Relaxed structures: PbSnI4

Biaxial strain was applied to PbSnI4 in the (0001) plane. Positive strain is tensile. Indices refer to the conventional cell of the ordered crystal (R-3m). The atoms and the rest of the lattice relaxed, so that the only stress is the imposed one.

PbSnI4 (R-3m), +0.5% biaxial strain in the (0001) plane, relaxed in rev-vdW-DF2 (VASP):
{"group": "R-3m", "cell": {"a": 4.549, "c": 42.06}, "sites": [["I", "6c", 0, 0, 0.1227], ["I", "6c", 0, 0, 0.2879], ["Pb", "3a", 0, 0, 0], ["Sn", "3b", 0, 0, 0.5]]}

PbSnI4 (R-3m), +1% biaxial strain in the (0001) plane, relaxed in rev-vdW-DF2 (VASP):
{"group": "R-3m", "cell": {"a": 4.572, "c": 41.865}, "sites": [["I", "6c", 0, 0, 0.1228], ["I", "6c", 0, 0, 0.288], ["Pb", "3a", 0, 0, 0], ["Sn", "3b", 0, 0, 0.5]]}

PbSnI4 (R-3m), +1.5% biaxial strain in the (0001) plane, relaxed in rev-vdW-DF2 (VASP):
{"group": "R-3m", "cell": {"a": 4.594, "c": 41.66}, "sites": [["I", "6c", 0, 0, 0.1229], ["I", "6c", 0, 0, 0.2881], ["Pb", "3a", 0, 0, 0], ["Sn", "3b", 0, 0, 0.5]]}

PbSnI4 (R-3m), +1.5% biaxial strain in the (0001) plane, other dimensions held, relaxed in rev-vdW-DF2 (VASP):
{"group": "R-3m", "cell": {"a": 4.594, "c": 42.263}, "sites": [["I", "6c", 0, 0, 0.1233], ["I", "6c", 0, 0, 0.2886], ["Pb", "3a", 0, 0, 0], ["Sn", "3b", 0, 0, 0.5]]}
